Relaxed structures: Mo3Pt

A uniaxial stress strained Mo3Pt along [111]. Positive strain is tensile. The atoms and the rest of the lattice relaxed, so that the only stress is the imposed one.

Mo3Pt (Pm-3n), -0.8% uniaxial strain along [111], relaxed in PBEsol (VASP):
{"group": "R-3c", "cell": {"a": 7.035, "c": 8.518}, "sites": [["Mo", "18e", 0, 0.2514, 0.75], ["Pt", "6b", 0, 0, 0]]}

Mo3Pt (Pm-3n), -1.6% uniaxial strain along [111], relaxed in PBEsol (VASP):
{"group": "R-3c", "cell": {"a": 7.059, "c": 8.45}, "sites": [["Mo", "18e", 0, 0.2527, 0.75], ["Pt", "6b", 0, 0, 0]]}

Mo3Pt (Pm-3n), -2.4% uniaxial strain along [111], relaxed in PBEsol (VASP):
{"group": "R-3c", "cell": {"a": 7.083, "c": 8.381}, "sites": [["Mo", "18e", 0, 0.2539, 0.75], ["Pt", "6b", 0, 0, 0]]}

Mo3Pt (Pm-3n), -2.4% uniaxial strain along [111], other dimensions held, relaxed in PBEsol (VASP):
{"group": "R-3c", "cell": {"a": 7.011, "c": 8.381}, "sites": [["Mo", "18e", 0, 0.2527, 0.75], ["Pt", "6b", 0, 0, 0]]}
